Relaxed structures: Cs2Rb2Cl3Br

One point defect at a time was put into strained Cs2Rb2Cl3Br: Cl-on-Br antisite; Cs vacancy (site 2 of 2); Rb interstitial. The perfect cell has 32 atoms. Its lattice was held, and the atoms relaxed.

A neutral Cl-on-Br antisite in Cs2Rb2Cl3Br (Pmm2), under +0.8% of biaxial strain in the (100) plane ({110} on the underlying tetragonal axes), 32-atom cell, relaxed in PBE:
32
Lattice="0 0 -11.6682 5.9209 8.3951 -5.8341 5.9209 -8.3951 5.8341" pbc="T T T"
Cs 2.973 0.05 -11.668
Cs 8.868 0.05 -11.668
Cl 5.921 2.144 -11.668
Br 5.921 6.186 -11.668
Cl 2.959 2.197 -8.752
Cl 8.882 2.197 -8.752
Rb 5.921 4.129 -8.766
Rb 5.921 -4.201 -8.705
Cl 2.985 -2.155 -8.731
Cl 8.857 -2.155 -8.731
Cs 5.921 0.001 -8.716
Cl 5.921 -6.196 -5.834
Rb 3.007 -4.19 -5.834
Rb 8.834 -4.19 -5.834
Cl 5.921 -2.189 -5.834
Cs 2.99 0.011 -5.834
Cs 8.852 0.011 -5.834
Cl 5.921 2.144 -5.834
Rb 2.944 4.152 -5.834
Rb 8.898 4.152 -5.834
Br 5.921 6.189 -5.834
Rb 5.921 -4.201 -2.964
Cs 5.921 0.001 -2.952
Cs 5.921 -8.344 -2.908
Cl 2.985 -2.155 -2.937
Cl 8.857 -2.155 -2.937
Cl 2.959 2.197 -2.916
Cl 8.882 2.197 -2.916
Rb 5.921 4.129 -2.903
Cl 5.921 -6.242 0
Br 5.921 -2.209 0
Cs 5.921 -8.344 2.908

A neutral Rb interstitial in Cs2Rb2Cl3Br (Pmm2), under +0.8% of biaxial strain in the (100) plane ({110} on the underlying tetragonal axes), 32-atom cell, spin-polarized, relaxed in PBE:
33
Lattice="0 0 -11.6682 5.9209 8.3951 -5.8341 5.9209 -8.3951 5.8341" pbc="T T T"
Rb 7.987 4.192 -13.188
Cl 5.843 2.21 -11.826
Cs 3.058 0.143 -11.667
Cs 8.979 0.139 -11.667
Br 5.903 6.267 -11.713
Rb 3.05 4.176 -11.622
Cl 3.209 -1.832 -8.932
Cl 8.798 -2.063 -8.815
Cs 6.009 0.117 -8.753
Rb 6.033 -4.156 -8.749
Cs 0.115 0.101 -8.731
Cl 3.249 2.26 -8.712
Rb 6.004 4.231 -8.731
Cl 8.802 2.058 -8.463
Rb 3.039 4.214 -5.873
Br 6.15 -2.099 -5.772
Cs 8.991 -0.006 -5.85
Cs 3.058 0.053 -5.827
Br 5.957 6.267 -5.785
Cl 5.857 2.249 -5.733
Cl 6.188 -6.188 -5.637
Rb 3.97 -4.174 -4.471
Cl 9.194 1.992 -3.208
Rb 5.17 4.237 -3.202
Cl 9.117 -2.125 -2.856
Cs 0.11 0.07 -2.907
Cs 6.024 0.111 -2.926
Cl 2.818 2.234 -2.935
Cl 2.937 -1.873 -2.711
Rb 6.721 -4.179 -2.638
Cl 6.164 -6.162 -0.094
Rb 3.055 -4.154 0.006
Br 6.067 -2.126 -0.038
